Relaxed structures: SrAgBiSe3

One point defect at a time was put into SrAgBiSe3: Se vacancy (next to 1 Ag, 2 Bi and 3 Sr); Bi vacancy. The perfect cell has 24 atoms. Its lattice was held, and the atoms relaxed.

SrAgBiSe3 (P21/m), relaxed in r2SCAN+D3(BJ)-ATM:
{"group": "P2_1/m", "cell": {"a": 8.549, "b": 4.211, "c": 9.271, "beta": 103.51}, "sites": [["Ag", "2e", 0.0855, 0.75, 0.0841], ["Bi", "2e", 0.3255, 0.25, 0.3399], ["Se", "2e", 0.0962, 0.75, 0.3794], ["Se", "2e", 0.2518, 0.25, 0.0079], ["Se", "2e", 0.4317, 0.25, 0.6599], ["Sr", "2e", 0.1916, 0.75, 0.7454]]}

A neutral Se vacancy (next to 1 Ag, 2 Bi and 3 Sr) in SrAgBiSe3 (P21/m), 24-atom cell, relaxed in r2SCAN:
23
Lattice="0 -8.4553 0 8.6332 0 -0.0367 -2.1168 4.2277 9.0632" pbc="T T T"
Se 2.175 -7.344 0.037
Se 2.175 -3.226 0.037
Se 6.657 -5.285 0.085
Ag 0.625 -1.057 0.752
Ag 0.421 -5.285 1.309
Sr 6.381 -3.085 2.283
Sr 6.381 0.971 2.283
Bi 1.997 -3.384 2.924
Bi 1.997 1.271 2.924
Se 4.168 -5.285 3.046
Se 4.188 -1.057 3.036
Se 0.023 -1.057 3.363
Se 6.49 -3.221 5.578
Se 6.49 1.107 5.578
Bi 4.411 -1.057 5.738
Se 2.291 -3.211 5.892
Se 2.291 1.098 5.892
Bi 4.359 -5.285 5.987
Sr 0.058 -1.057 6.635
Sr 0.107 3.171 6.87
Ag 6.074 -3.08 8.313
Ag 6.074 0.966 8.313
Se 4.468 3.171 8.917

A neutral Se vacancy (next to 1 Ag, 2 Bi and 3 Sr) in SrAgBiSe3 (P21/m), 24-atom cell, relaxed in PBEsol:
23
Lattice="0 -8.359 0 8.4852 0 0.0049 -2.0373 4.1795 8.9555" pbc="T T T"
Se 2.141 -7.268 0.056
Se 6.536 -5.224 0.054
Se 2.141 -3.181 0.056
Ag 0.616 -1.045 0.792
Ag 0.467 -5.224 1.203
Sr 6.314 -3.06 2.274
Sr 6.314 0.971 2.274
Bi 1.96 -3.326 2.936
Bi 1.96 1.237 2.936
Se 4.139 -5.224 3.022
Se 4.121 -1.045 3.013
Se 0.018 -1.045 3.373
Se 6.432 -3.181 5.529
Se 6.432 1.091 5.529
Bi 4.349 -1.045 5.741
Bi 4.331 -5.224 5.924
Se 2.26 -3.169 5.871
Se 2.26 1.079 5.871
Sr 0.054 -1.045 6.614
Sr 0.089 3.135 6.787
Ag 6.006 -3.076 8.218
Ag 6.006 0.987 8.218
Se 4.435 3.135 8.853

A neutral Se vacancy (next to 1 Ag, 2 Bi and 3 Sr) in SrAgBiSe3 (P21/m), 24-atom cell, relaxed in r2SCAN+D3(BJ)-ATM:
23
Lattice="0 -8.4223 0 8.5486 0 -0.0515 -2.1118 4.2111 9.0274" pbc="T T T"
Se 2.165 -7.314 0.044
Se 6.549 -5.264 0.036
Se 2.165 -3.213 0.044
Ag 0.611 -1.053 0.75
Ag 0.395 -5.264 1.296
Sr 6.309 -3.08 2.254
Sr 6.309 0.975 2.254
Bi 1.958 -3.363 2.919
Bi 1.958 1.257 2.919
Se 4.126 -5.264 3.021
Se 4.129 -1.053 3.006
Se 0.005 -1.053 3.358
Se 6.45 -3.214 5.532
Se 6.45 1.108 5.532
Bi 4.365 -1.053 5.714
Bi 4.334 -5.264 5.947
Se 2.269 -3.192 5.878
Se 2.269 1.087 5.878
Sr 0.06 -1.053 6.63
Sr 0.112 3.158 6.847
Ag 5.99 -3.066 8.254
Ag 5.99 0.961 8.254
Se 4.382 3.158 8.869

A neutral Bi vacancy in SrAgBiSe3 (P21/m), 24-atom cell, relaxed in r2SCAN:
23
Lattice="0 -8.4553 0 8.6332 0 -0.0367 -2.1168 4.2277 9.0632" pbc="T T T"
Se 6.66 -1.057 0.047
Ag 0.517 -5.285 0.66
Ag 0.634 -1.057 0.751
Sr 6.488 -3.182 2.47
Sr 6.488 1.068 2.47
Se 4.232 -5.285 3.139
Se 4.21 -1.057 3.054
Bi 2.218 -3.247 3.333
Se 0.081 -1.057 3.311
Bi 2.218 1.133 3.333
Se 0.096 -5.285 3.373
Se 6.467 -3.112 5.619
Se 6.467 0.998 5.619
Bi 4.463 -1.057 5.889
Se 2.322 -3.173 6.022
Se 2.322 1.059 6.022
Sr -0.004 -5.285 6.535
Sr 0.065 -1.057 6.499
Ag 5.83 -3.272 8.151
Ag 5.83 1.158 8.151
Se -0.197 -3.16 8.992
Se 4.449 -1.057 8.993
Se -0.197 1.046 8.992

A neutral Bi vacancy in SrAgBiSe3 (P21/m), 24-atom cell, relaxed in PBEsol:
23
Lattice="0 -8.359 0 8.4852 0 0.0049 -2.0373 4.1795 8.9555" pbc="T T T"
Ag 0.489 -5.224 0.693
Ag 0.603 -1.045 0.739
Sr 6.431 -3.132 2.414
Sr 6.431 1.042 2.414
Se 4.179 -1.045 3.009
Se 4.272 -5.224 3.306
Bi 2.214 -3.211 3.273
Se 0.119 -1.045 3.303
Bi 2.214 1.121 3.273
Se 0.093 -5.224 3.358
Se 6.368 -3.113 5.552
Se 6.368 1.024 5.552
Bi 4.361 -1.045 5.857
Se 2.283 -3.139 5.984
Se 2.283 1.049 5.984
Sr 0.046 -1.045 6.448
Sr -0.011 -5.224 6.502
Ag 5.79 -3.205 8.079
Ag 5.79 1.115 8.079
Se -0.125 -3.116 8.928
Se 4.375 -1.045 8.894
Se -0.125 1.026 8.928
Se 4.477 3.135 8.954

A neutral Bi vacancy in SrAgBiSe3 (P21/m), 24-atom cell, relaxed in r2SCAN+D3(BJ)-ATM:
23
Lattice="0 -8.4223 0 8.5486 0 -0.0515 -2.1118 4.2111 9.0274" pbc="T T T"
Se 6.55 -1.053 -0.011
Ag 0.5 -5.264 0.662
Ag 0.615 -1.053 0.751
Sr 6.407 -3.167 2.412
Sr 6.407 1.062 2.412
Se 4.157 -1.053 3.013
Se 4.202 -5.264 3.173
Bi 2.181 -3.236 3.312
Se 0.058 -1.053 3.31
Bi 2.181 1.131 3.312
Se 0.065 -5.264 3.368
Se 6.415 -3.11 5.571
Se 6.415 1.005 5.571
Bi 4.416 -1.053 5.85
Se 2.308 -3.169 6.005
Se 2.308 1.063 6.005
Sr 0.002 -5.264 6.534
Sr 0.073 -1.053 6.5
Ag 5.759 -3.26 8.092
Ag 5.759 1.154 8.092
Se 4.353 -1.053 8.926
Se -0.184 -3.146 8.979
Se -0.184 1.04 8.979
